Relaxed structures: CaCr4S8

In CaCr4S8, the spins of the Cr atoms were started parallel, alternating in sign from one plane of Cr to the next, or absent. Indices refer to the conventional cell of the ordered crystal (R-3m). The atoms, the lattice and the sizes of the moments relaxed in each state.

CaCr4S8 (R-3m), spins ferromagnetic, relaxed in PBEsol (Quantum ESPRESSO):
{"group": "R-3m", "cell": {"a": 6.748, "c": 19.548}, "sites": [["Ca", "3b", 0, 0, 0.5], ["Cr", "3a", 0, 0, 0], ["Cr", "9e", 0, 0.5, 0], ["S", "6c", 0, 0, 0.2666], ["S", "18h", 0.004, 0.502, 0.7342]]}

CaCr4S8 (started in R-3m), spins alternating (10-10) planes, relaxed in PBEsol (Quantum ESPRESSO):
{"group": "C2/m", "cell": {"a": 11.038, "b": 6.746, "c": 7.582, "beta": 117.2}, "sites": [["Ca", "2d", 0, 0.5, 0.5], ["Cr", "2a", 0, 0, 0], ["Cr", "2b", 0, 0.5, 0], ["Cr", "4e", 0.25, 0.25, 0], ["S", "4i", 0.2331, 0, 0.2039], ["S", "4i", 0.2351, 0.5, 0.2025], ["S", "8j", 0.014, 0.2476, 0.7965]]}

CaCr4S8 (R-3m), no spin, relaxed in PBEsol (Quantum ESPRESSO):
{"group": "R-3m", "cell": {"a": 6.146, "c": 21.495}, "sites": [["Ca", "3b", 0, 0, 0.5], ["Cr", "3a", 0, 0, 0], ["Cr", "9e", 0, 0.5, 0], ["S", "6c", 0, 0, 0.2657], ["S", "18h", 0.0023, 0.5012, 0.7343]]}
